Relaxed structures: HfO2

A uniaxial stress strained HfO2 along [110]. Positive strain is tensile. The atoms and the rest of the lattice relaxed, so that the only stress is the imposed one.

HfO2 (P42/nmc), relaxed in r2SCAN:
{"group": "P4_2/nmc", "origin": 2, "cell": {"a": 3.577, "c": 5.202}, "sites": [["Hf", "2a", 0.25, 0.75, 0.25], ["O", "4d", 0.25, 0.25, 0.4462]]}

HfO2 (P42/nmc), -1% uniaxial strain along [110], relaxed in r2SCAN:
{"group": "Ccce", "origin": 2, "cell": {"a": 5.008, "b": 5.071, "c": 5.212}, "sites": [["Hf", "4a", 0, 0.25, 0.25], ["O", "8h", 0.25, 0, 0.0535]]}

HfO2 (P42/nmc), -1% uniaxial strain along [110], relaxed in PBEsol:
{"group": "Ccce", "origin": 2, "cell": {"a": 4.994, "b": 5.057, "c": 5.176}, "sites": [["Hf", "4a", 0, 0.25, 0.25], ["O", "8h", 0.25, 0, 0.0497]]}

HfO2 (P42/nmc), +1% uniaxial strain along [110], relaxed in r2SCAN:
{"group": "Ccce", "origin": 2, "cell": {"a": 5.046, "b": 5.109, "c": 5.195}, "sites": [["Hf", "4a", 0, 0.25, 0.25], ["O", "8h", 0.25, 0, 0.4457]]}

HfO2 (P42/nmc), +1% uniaxial strain along [110], relaxed in PBEsol:
{"group": "Ccce", "origin": 2, "cell": {"a": 5.032, "b": 5.095, "c": 5.158}, "sites": [["Hf", "4a", 0, 0.25, 0.25], ["O", "8h", 0.25, 0, 0.4495]]}

HfO2 (P42/nmc), +2% uniaxial strain along [110], relaxed in r2SCAN:
{"group": "Ccce", "origin": 2, "cell": {"a": 5.034, "b": 5.159, "c": 5.188}, "sites": [["Hf", "4a", 0, 0.25, 0.25], ["O", "8h", 0.25, 0, 0.4449]]}

HfO2 (P42/nmc), +2% uniaxial strain along [110], relaxed in PBEsol:
{"group": "Ccce", "origin": 2, "cell": {"a": 5.02, "b": 5.145, "c": 5.152}, "sites": [["Hf", "4a", 0, 0.25, 0.25], ["O", "8h", 0.25, 0, 0.4487]]}

HfO2 (P42/nmc), +2% uniaxial strain along [110], other dimensions held, relaxed in r2SCAN:
{"group": "Ccce", "origin": 2, "cell": {"a": 5.058, "b": 5.159, "c": 5.203}, "sites": [["Hf", "4a", 0, 0.25, 0.25], ["O", "8h", 0.25, 0, 0.4435]]}

HfO2 (P42/nmc), +2% uniaxial strain along [110], other dimensions held, relaxed in PBEsol:
{"group": "Ccce", "origin": 2, "cell": {"a": 5.045, "b": 5.145, "c": 5.166}, "sites": [["Hf", "4a", 0, 0.25, 0.25], ["O", "8h", 0.25, 0, 0.4473]]}
